Crystal record: Hf2Ta3VC6 (P-3m1)

Hf2Ta3VC6 was derived from Hf2Ta3NbC6 (P-3m1; itself made from HfTaC2 by substitution) by replacing Nb by V.

Method
r2SCAN: meta-GGA DFT (our DFT code), gave the structure
HSE06: hybrid DFT (our DFT code), at the r2SCAN geometry
PBEsol: plane-wave DFT (our DFT code), relaxed for itself

Computing times, on virtual CPUs of a shared AMD EPYC server
Method | k-points | One run
r2SCAN (our DFT code) | 12×12×2 | 71 s on 1 CPU
r2SCAN (GPAW) | 12×12×2 | not given
PBEsol (our DFT code) | 12×12×2 | 37 s on 1 CPU
MS1 (VASP) | 12×12×2 | not given
SCAN (VASP) | 12×12×2 | not given
HSE06 (our DFT code) | 11×11×2 | 60 s on 6 CPUs
HISS+SOC (our DFT code) | 11×11×2 | 3.6 min on 16 CPUs
PBEsol+DMFT (w2dynamics) | 14×14×2 | not given
One run is the wall time to compute the 12-atom cell from scratch, at fixed geometry with those k-points, plus any analysis of its bands, orbitals and charges, which differs between methods. DMFT's k-points and times are for primitive cells, which can have fewer atoms, and one run covers its bands and all the iterations of its loop.

The formation energy's elemental references include diamond-cubic C. HSE06 tends to make a metal's bands too wide and its moments too large, so a GGA is often nearer to measurement. The density of states is a broadened average over interpolated bands, and can be 20% or more from the value at the Fermi level itself.

Structure
The crystal is trigonal (P-3m1). Its primitive cell in POSCAR format:
Hf2Ta3VC6
1.0
3.1715 0 0
-1.5857 2.7466 0
0 0 15.397
C V Hf Ta
6 1 2 3
Direct
0 0 0.7612
0 0 0.2388
0.6667 0.3333 0.0751
0.6667 0.3333 0.5832
0.3333 0.6667 0.4168
0.3333 0.6667 0.9249
0 0 0
0.6667 0.3333 0.3288
0.3333 0.6667 0.6712
0 0 0.5
0.6667 0.3333 0.8458
0.3333 0.6667 0.1542

Properties
Property | Method and value
Formation energy (eV/atom) | r2SCAN gives −0.854, PBEsol gives −0.770
Volume per atom (Å³) | r2SCAN gives 11.18, PBEsol gives 10.98
Bulk modulus (GPa) | PBEsol gives 305
Density of states within 0.4 eV of E_F (states/eV per atom) | r2SCAN gives 0.31, HSE06 gives 0.24, PBEsol gives 0.32
Shear modulus (GPa) | PBEsol gives 215
Debye temperature from elasticity (K) | PBEsol gives 605

It has no band gap in r2SCAN, and the states at the Fermi level are mainly V d and Ta d. It has none in HSE06 or HISS+SOC either. Dynamical mean-field theory (PBEsol+DMFT in w2dynamics; U = 4.9 eV and J = 0.64 eV on V d) describes the paramagnet at 600 K. Such results depend on U and J. The paramagnet is a Fermi liquid. It has a mass enhancement of 1.1 and no large unscreened d moment.

Stability
At 0 K, the machine-learned potential SevenNet-l3i5 finds no imaginary vibration in a supercell of 48 atoms.